Relaxed structures: Fe2TeS6

Hydrostatic pressure was applied to Fe2TeS6. The atoms and the lattice relaxed at each pressure.

Fe2TeS6 (P42/mnm), at 5 GPa, spin-polarized, relaxed in r2SCAN (VASP):
{"group": "P4_2/mnm", "cell": {"a": 5.397, "c": 10.898}, "sites": [["Fe", "4e", 0, 0, 0.1701], ["S", "4f", 0.1679, 0.1679, 0], ["S", "8j", 0.2018, 0.2018, 0.3184], ["Te", "2b", 0, 0, 0.5]]}

Fe2TeS6 (P42/mnm), at 5 GPa, spin-polarized, relaxed in PBEsol (GPAW):
{"group": "P4_2/mnm", "cell": {"a": 5.31, "c": 10.823}, "sites": [["Fe", "4e", 0, 0, 0.1699], ["S", "4f", 0.1658, 0.1658, 0], ["S", "8j", 0.2047, 0.2047, 0.3165], ["Te", "2b", 0, 0, 0.5]]}

Fe2TeS6 (P42/mnm), at 10 GPa, spin-polarized, relaxed in r2SCAN (VASP):
{"group": "P4_2/mnm", "cell": {"a": 5.298, "c": 10.791}, "sites": [["Fe", "4e", 0, 0, 0.1699], ["S", "4f", 0.1688, 0.1688, 0], ["S", "8j", 0.2031, 0.2031, 0.3185], ["Te", "2b", 0, 0, 0.5]]}

Fe2TeS6 (P42/mnm), at 10 GPa, spin-polarized, relaxed in PBEsol (GPAW):
{"group": "P4_2/mnm", "cell": {"a": 5.228, "c": 10.733}, "sites": [["Fe", "4e", 0, 0, 0.1698], ["S", "4f", 0.1669, 0.1669, 0], ["S", "8j", 0.205, 0.205, 0.3169], ["Te", "2b", 0, 0, 0.5]]}

Fe2TeS6 (P42/mnm), at 15 GPa, spin-polarized, relaxed in r2SCAN (VASP):
{"group": "P4_2/mnm", "cell": {"a": 5.217, "c": 10.692}, "sites": [["Fe", "4e", 0, 0, 0.1698], ["S", "4f", 0.1697, 0.1697, 0], ["S", "8j", 0.2039, 0.2039, 0.3188], ["Te", "2b", 0, 0, 0.5]]}

Fe2TeS6 (P42/mnm), at 15 GPa, spin-polarized, relaxed in PBEsol (GPAW):
{"group": "P4_2/mnm", "cell": {"a": 5.158, "c": 10.66}, "sites": [["Fe", "4e", 0, 0, 0.1698], ["S", "4f", 0.1675, 0.1675, 0], ["S", "8j", 0.205, 0.205, 0.3172], ["Te", "2b", 0, 0, 0.5]]}

Fe2TeS6 (P42/mnm), at 20 GPa, spin-polarized, relaxed in r2SCAN (VASP):
{"group": "P4_2/mnm", "cell": {"a": 5.153, "c": 10.609}, "sites": [["Fe", "4e", 0, 0, 0.17], ["S", "4f", 0.1702, 0.1702, 0], ["S", "8j", 0.2042, 0.2042, 0.3191], ["Te", "2b", 0, 0, 0.5]]}

Fe2TeS6 (P42/mnm), at 20 GPa, spin-polarized, relaxed in PBEsol (GPAW):
{"group": "P4_2/mnm", "cell": {"a": 5.1, "c": 10.591}, "sites": [["Fe", "4e", 0, 0, 0.1698], ["S", "4f", 0.168, 0.168, 0], ["S", "8j", 0.2049, 0.2049, 0.3174], ["Te", "2b", 0, 0, 0.5]]}
